Crystal record: Mg2ZnC3N6 (C2/m)

This crystal was modelled from MgCN2 (R-3m) by replacing 33.3% of the Mg by Zn in an ordered pattern.

Method
We optimised the atoms and lattice with plane-wave r2SCAN in our DFT code, keeping the symmetry. We then ran the hybrid HSE06 (our DFT code) on the result. For comparison we relaxed it with PBEsol (our DFT code).

Computing times, on virtual CPUs of a shared AMD EPYC server
Method | k-points | One run
r2SCAN (our DFT code) | 6×6×6 | 56 s on 1 CPU
PBEsol (our DFT code) | 6×6×6 | 35 s on 1 CPU
r2SCAN (our DFT code, second run) | 6×6×6 | 35 s on 1 CPU
MVS (VASP) | 6×6×6 | not given
DD-RSH-CAM (VASP) | 3×3×3 | not given
HSE06 (our DFT code) | 3×3×3 | 29 s on 1 CPU
One run is the wall time to compute the 12-atom cell from scratch, at fixed geometry with those k-points, plus any analysis of its bands, orbitals and charges, which differs between methods. One run of DD-RSH-CAM (VASP) leaves out the run for its permittivity.

The formation energy's elemental references include diamond-cubic C.

Properties
Band gap (eV): r2SCAN gives 3.45, HSE06 gives 4.34, PBEsol gives 2.88
Formation energy (eV/atom): r2SCAN gives −0.562, PBEsol gives −0.451
Volume per atom (Å³): r2SCAN gives 10.77, PBEsol gives 10.73
Mean static permittivity: r2SCAN gives 10.8, PBEsol gives 11.3
Bulk modulus (GPa): PBEsol gives 108
Harmonic-mean electron mass (m_e): r2SCAN gives 0.951, PBEsol gives 0.957

In r2SCAN the gap is indirect; the valence edge is mainly N p; the conduction edge is mainly C p and Zn s. The hybrid DD-RSH-CAM in the program VASP disagrees on the band gap, giving 5.89 eV.

Stability
At 0 K, r2SCAN finds no imaginary vibration at the zone centre.

Structure
data_Mg2ZnC3N6
_symmetry_space_group_name_H-M 'C2/m'
_symmetry_Int_Tables_number 12
_cell_length_a 5.636
_cell_length_b 9.76
_cell_length_c 5.059
_cell_angle_alpha 90
_cell_angle_beta 111.76
_cell_angle_gamma 90
loop_
_atom_site_label
_atom_site_fract_x
_atom_site_fract_y
_atom_site_fract_z
C1 0 0.5 0.5
C2 0 0.1654 0.5
N1 0.413 0.3339 0.2396
N2 0.4129 0 0.2395
Zn1 0 0 0
Mg1 0 0.3332 0